Crystal record: Nb2ZnAl3 (P63/mmc)

The starting structure is a calculated one from the Alexandria database (agm002253098).

Method
r2SCAN: meta-GGA DFT (our DFT code), gave the structure
HSE06: hybrid DFT (our DFT code), at the r2SCAN geometry
PBEsol: plane-wave DFT (our DFT code), relaxed for itself
PET-MAD-S 1.6: machine-learned potential, relaxed for itself

Computing times, on virtual CPUs of a shared AMD EPYC server
Method | k-points | One run
r2SCAN (our DFT code) | 7×7×4 | 24 s on 1 CPU
r2SCAN (VASP) | 7×7×4 | not given
PBEsol (our DFT code) | 7×7×4 | 21 s on 1 CPU
MS1 (VASP) | 7×7×4 | not given
r2SCAN+SOC (our DFT code) | 7×7×4 | 75 s on 1 CPU
HSE06 (our DFT code) | 7×7×4 | 38 s on 6 CPUs
PET-MAD-S 1.6 | n/a | under 1 s on 1 CPU
PBEsol+DMFT (w2dynamics) | 8×8×4 | not given
One run is the wall time to compute the 12-atom cell from scratch, at fixed geometry with those k-points, plus any analysis of its bands, orbitals and charges, which differs between methods. DMFT's k-points and times are for primitive cells, which can have fewer atoms, and one run covers its bands and all the iterations of its loop.

HSE06 tends to make a metal's bands too wide and its moments too large, so a GGA is often nearer to measurement. The density of states is a broadened average over interpolated bands, and can be 20% or more from the value at the Fermi level itself.

Properties
Property | r2SCAN | HSE06 | PBEsol | PET-MAD-S 1.6
Formation energy (eV/atom) | −0.406 | n/a | −0.332 | −0.387
Volume per atom (Å³) | 15.43 | n/a | 15.23 | 15.40
Bulk modulus (GPa) | n/a | n/a | 152 | 140
Density of states within 0.4 eV of E_F (states/eV per atom) | 0.35 | 0.30 | 0.38 | n/a
Shear modulus (GPa) | n/a | n/a | 106 | 99
Debye temperature from elasticity (K) | n/a | n/a | 558 | 539
Highest phonon at Γ (cm⁻¹) | n/a | n/a | 539 | 543

It has no band gap in r2SCAN, and the states at the Fermi level are mainly Nb d. It has none in HSE06 either. Dynamical mean-field theory (PBEsol+DMFT in w2dynamics; U = 3 eV and J = 0.48 eV on Nb d) describes the paramagnet at 600 K. Such results depend on U and J. The paramagnet is a Fermi liquid. It has a mass enhancement of 1.1 and no large unscreened d moment.

Stability
At 0 K, PBEsol finds no imaginary vibration at the zone centre.

Structure
data_Nb2ZnAl3
_symmetry_space_group_name_H-M 'P63/mmc'
_symmetry_Int_Tables_number 194
_cell_length_a 5.135
_cell_length_b 5.135
_cell_length_c 8.109
_cell_angle_alpha 90
_cell_angle_beta 90
_cell_angle_gamma 120
loop_
_atom_site_label
_atom_site_fract_x
_atom_site_fract_y
_atom_site_fract_z
Al1 0.3424 0.1712 0.25
Zn1 0 0 0
Nb1 0.3333 0.6667 0.0665